Crystal record: RhPdNi2Ge2 (P4mm)

The starting structure is a calculated one from the Open Quantum Materials Database.

How was it computed?
r2SCAN: meta-GGA DFT (VASP), gave the structure
PBEsol: plane-wave DFT (GPAW), relaxed for itself
MACE-MPA-0: machine-learned potential, relaxed for itself

Computing times, on virtual CPUs of a shared Intel Xeon server
Method | k-points | One run
r2SCAN (VASP) | 11×11×6 | not given
r2SCAN (GPAW) | 11×11×6 | 2.4 min on 8 CPUs
PBEsol (GPAW) | 11×11×6 | 2.5 min on 2 CPUs
LAK (VASP) | 11×11×6 | not given
OFR2 (VASP) | 11×11×6 | not given
MACE-MPA-0 | n/a | under 1 s on 1 CPU
One run is the wall time to compute the 6-atom cell from scratch, at fixed geometry with those k-points, plus any analysis of its bands, orbitals and charges, which differs between methods.

The properties listed below are for a state with no moment on Ni. The density of states is a broadened average over interpolated bands, and can be 20% or more from the value at the Fermi level itself. The k-mesh alone can make changes of about 3% in the density of states, so its trend here is hardly resolved.

Where are the atoms?
Tetragonal, P4mm (No. 99), with a = 3.560 Å, c = 6.240 Å
Ni 2c (0, 1/2, 0.000)
Ge 1a (0, 0, 0.750), 1b (1/2, 1/2, 0.250)
Rh 1a (0, 0, 0.359)
Pd 1b (1/2, 1/2, 0.642)

What does the calculation predict?
Method | Formation energy (eV/atom) | Volume per atom (Å³) | Bulk modulus (GPa) | Density of states at E_F (states/eV per atom)
r2SCAN | −0.449 | 13.18 | n/a | 0.38
PBEsol | −0.494 | 13.05 | n/a | 0.39
MACE-MPA-0 | −0.440 | 13.60 | 165 | n/a

It has no band gap in r2SCAN, and the states at the Fermi level are mainly Ni d and Rh d.

What is known of its stability?
At 0 K, MACE-MPA-0 finds no imaginary vibration in a supercell of 48 atoms.